Relaxed structures: Ti3Ru

The crystal structure of Ti3Ru was changed from Immm to Fm-3m or P4/mmm. The composition was held, and the atoms and the lattice relaxed within each structure's symmetry.

Ti3Ru (Immm), relaxed in PBEsol (Quantum ESPRESSO):
{"group": "Immm", "cell": {"a": 3.067, "b": 4.44, "c": 8.946}, "sites": [["Ru", "2c", 0, 0, 0.5], ["Ti", "2a", 0, 0, 0], ["Ti", "4j", 0, 0.5, 0.2305]]}

Ti3Ru (Immm), relaxed in LDA (GPAW):
{"group": "Immm", "cell": {"a": 3.032, "b": 4.392, "c": 8.842}, "sites": [["Ru", "2c", 0, 0, 0.5], ["Ti", "2a", 0, 0, 0], ["Ti", "4j", 0, 0.5, 0.2319]]}

Ti3Ru (Fm-3m), spin-polarized, relaxed in PBEsol (Quantum ESPRESSO):
{"group": "Fm-3m", "cell": {"a": 6.226}, "sites": [["Ru", "4b", 0, 0, 0.5], ["Ti", "4a", 0, 0, 0], ["Ti", "8c", 0.25, 0.25, 0.25]]}

Ti3Ru (Fm-3m), spin-polarized, relaxed in LDA (GPAW) (doubtful):
{"group": "Fm-3m", "cell": {"a": 6.146}, "sites": [["Ru", "4b", 0, 0, 0.5], ["Ti", "4a", 0, 0, 0], ["Ti", "8c", 0.25, 0.25, 0.25]]}

Ti3Ru (P4/mmm), relaxed in r2SCAN (VASP):
{"group": "P4/mmm", "cell": {"a": 3.067, "c": 6.724}, "sites": [["Ru", "1b", 0, 0, 0.5], ["Ti", "1a", 0, 0, 0], ["Ti", "2h", 0.5, 0.5, 0.275]]}

Ti3Ru (P4/mmm), relaxed in PBEsol (Quantum ESPRESSO):
{"group": "P4/mmm", "cell": {"a": 3.037, "c": 6.651}, "sites": [["Ru", "1b", 0, 0, 0.5], ["Ti", "1a", 0, 0, 0], ["Ti", "2h", 0.5, 0.5, 0.2733]]}

Ti3Ru (P4/mmm), relaxed in LDA (GPAW):
{"group": "P4/mmm", "cell": {"a": 3.006, "c": 6.559}, "sites": [["Ru", "1b", 0, 0, 0.5], ["Ti", "1a", 0, 0, 0], ["Ti", "2h", 0.5, 0.5, 0.2717]]}
